Relaxed structures: GeBiSe

Superlattices of GeBiSe and GeAsSe were built with (100) interfaces. Each has n planes of Bi and then n of As, and n was varied. Indices refer to the conventional cell of the ordered crystal (C2/m). Each stands free: its atoms and lattice relaxed, so the two kinds of layer share one in-plane lattice. The two pure crystals are given unstrained, in the same structure.

Ge2BiAsSe2 (Cm), 1 + 1 superlattice, relaxed in rev-vdW-DF2 (VASP):
{"group": "Cm", "cell": {"a": 11.415, "b": 4.037, "c": 6.955, "beta": 90.72}, "sites": [["As", "2a", 0.1098, 0.5, 0.0764], ["Bi", "2a", 0.3757, 0, 0.9519], ["Ge", "2a", 0.0645, 0, 0.2858], ["Ge", "2a", 0.4437, 0.5, 0.6996], ["Se", "2a", 0.1483, 0, 0.6097], ["Se", "2a", 0.358, 0.5, 0.3766]]}

Ge2BiAsSe2 (P21/m), 2 + 2 superlattice, relaxed in rev-vdW-DF2 (VASP):
{"group": "P2_1/m", "cell": {"a": 6.969, "b": 4.046, "c": 11.485, "beta": 90.63}, "sites": [["As", "2e", 0.079, 0.25, 0.8661], ["Bi", "2e", 0.0484, 0.75, 0.3653], ["Ge", "2e", 0.2856, 0.75, 0.8172], ["Ge", "2e", 0.3019, 0.25, 0.303], ["Se", "2e", 0.3777, 0.75, 0.6106], ["Se", "2e", 0.3907, 0.25, 0.1005]]}

GeAsSe (C2/m), relaxed in r2SCAN+D3(BJ) (VASP):
{"group": "C2/m", "cell": {"a": 11.489, "b": 3.84, "c": 6.764, "beta": 93.78}, "sites": [["As", "4i", 0.1, 0.5, 0.0808], ["Ge", "4i", 0.0515, 0, 0.2915], ["Se", "4i", 0.1455, 0, 0.6152]]}

GeAsSe (C2/m), relaxed in rev-vdW-DF2 (VASP):
{"group": "C2/m", "cell": {"a": 11.359, "b": 3.89, "c": 6.761, "beta": 93.23}, "sites": [["As", "4i", 0.1044, 0.5, 0.0734], ["Ge", "4i", 0.0549, 0, 0.289], ["Se", "4i", 0.1484, 0, 0.6183]]}
